Orthorhombic V4Ni4N from first principles

V4Ni4N was built from V4Fe4N (Imm2; itself made from Fe8N by substitution) by replacing Fe by Ni.

PBEsol: plane-wave DFT (Quantum ESPRESSO), gave the structure
PET-OMat-S: machine-learned potential, relaxed for itself

Computing times, on virtual CPUs of a shared server
Method | k-points | One run
PBEsol (Quantum ESPRESSO) | 7×7×7 | 4.2 min on 8 CPUs
PET-OMat-S | n/a | under 1 s on 1 CPU
One run is the wall time to compute the 9-atom cell from scratch, at fixed geometry with those k-points, plus any analysis of its bands, orbitals and charges, which differs between methods.

A machine-learned potential finds that this structure, once disturbed, distorts and gains at least 9 meV per atom. The density of states is a broadened average over interpolated bands, and can be 20% or more from the value at the Fermi level itself. The properties listed below are for a state with no moment on Ni.

The crystal is orthorhombic (Imm2). Its primitive cell in fractional coordinates:
a, b, c = 5.072, 5.072, 5.072 Å; α, β, γ = 110.86°, 102.23°, 115.6°
N 0.0076 0.0076 0
V 0.7561 0.4908 0.2653
V 0.2424 0.4867 0.2443
V 0.2424 0.9982 0.7557
V 0.2255 0.4908 0.7347
Ni 0.3077 0.0131 0.2946
Ni 0.7185 0.0131 0.7054
Ni 0.7498 0.968 0.2182
Ni 0.7498 0.5316 0.7818

Property | Method and value
Formation energy (eV/atom) | PBEsol gives −0.163, PET-OMat-S gives −0.144
Volume per atom (Å³) | PBEsol gives 11.01, PET-OMat-S gives 11.39
Density of states at E_F (states/eV per atom) | PBEsol gives 1.13

It has no band gap in PBEsol, and the states at the Fermi level are mainly V d and Ni d.

At 0 K, PET-OMat-S finds it unstable, with imaginary vibration at the zone centre (down to 60i cm⁻¹).